Computed properties of Sc2Mn2Fe3CoC2 (Fmmm)

Sc2Mn2Fe3CoC2 was modelled from ScMnCo2C (P4/mmm) by replacing 75% of the Co by Fe in an ordered pattern.

Method
Structure relaxed by PBEsol in the program VASP. Also run on that structure: the hybrid HSE06 (our DFT code).

Computing times, on virtual CPUs of a shared AMD EPYC server
Method | k-points | One run
PBEsol (VASP) | 8×8×8 | not given
r2SCAN (our DFT code) | 8×8×8 | 2.6 min on 1 CPU
HSE12 (our DFT code) | 8×8×8 | 1.7 min on 16 CPUs
HSE06 (our DFT code) | 8×8×8 | 97 s on 16 CPUs
PBEsol+DMFT (w2dynamics) | 8×8×8 | not given
One run is the wall time to compute the 10-atom cell from scratch, at fixed geometry with those k-points, plus any analysis of its bands, orbitals and charges, which differs between methods. DMFT's k-points and times are for primitive cells, which can have fewer atoms, and one run covers its bands and all the iterations of its loop.

The formation energy's elemental references include diamond-cubic C and antiferromagnetic fcc Mn. The anisotropy is the energy with the spins across an axis, as a mean over such directions, less that with them along it. Here that axis is the orthorhombic axis of 7.61 Å. It is the spin-orbit part alone, with no dipolar or shape energy, for a perfectly ordered crystal at 0 K, from the magnetic force theorem on a finer k-mesh than the one listed (in the first method, 16×16×16). In tests on 17 metals, PBEsol gave the measured sign for 16, but came within a factor of two for only 10. HSE06 tends to make a metal's bands too wide and its moments too large, so a GGA is often nearer to measurement. Bulk Sc2Mn2Fe3CoC2 was computed with parallel spins. At its relaxed geometry under PBEsol, one antiparallel start ends within 15 meV per magnetic atom, so the true order is left open.

Properties
Method | Formation energy (eV/atom) | Spin moment per atom (μB) | Volume per atom (Å³) | Magnetocrystalline anisotropy (positive for an easy axis), in meV/atom
PBEsol | −0.243 | 0.40 | 10.98 | −0.100
HSE06 | n/a | 1.44 | n/a | n/a

It has no band gap in PBEsol, and the states at the Fermi level are mainly Fe d and Mn d. It has none in HSE12 or HSE06 either. Dynamical mean-field theory (PBEsol+DMFT in w2dynamics; U = 7.3 eV and J = 0.88 eV on Co d; U = 6.6 eV and J = 0.82 eV on Fe d; U = 6 eV and J = 0.76 eV on Mn d) describes the paramagnet at 600 K. Such results depend on U and J. The paramagnet is a metal whose quasiparticles are damped, so its mass enhancement is rough. It has a mass enhancement of 2.5 and unscreened d moments of up to 1.3 μB.

Stability
At 0 K, PBEsol in our DFT code finds no imaginary vibration at the zone centre. Its PBEsol energy of mixing from ScMnCo2C and ScMnFe2C in the P4/mmm structure is −4 meV/atom.

Structure
The crystal is orthorhombic (Fmmm). Its primitive cell in POSCAR format:
Sc2Mn2Fe3CoC2
1.0
-3.7986 3.7965 0
-3.7986 -3.7965 0
3.7986 0 3.807
C Sc Mn Fe Co
2 2 2 3 1
Direct
0.2501 0.7499 0.5
0.7499 0.2501 0.5
0 0 0
0.5 0.5 0
0 0.5 0
0.5 0 0
0.5 0 0.5
0 0.5 0.5
0 0 0.5
0.5 0.5 0.5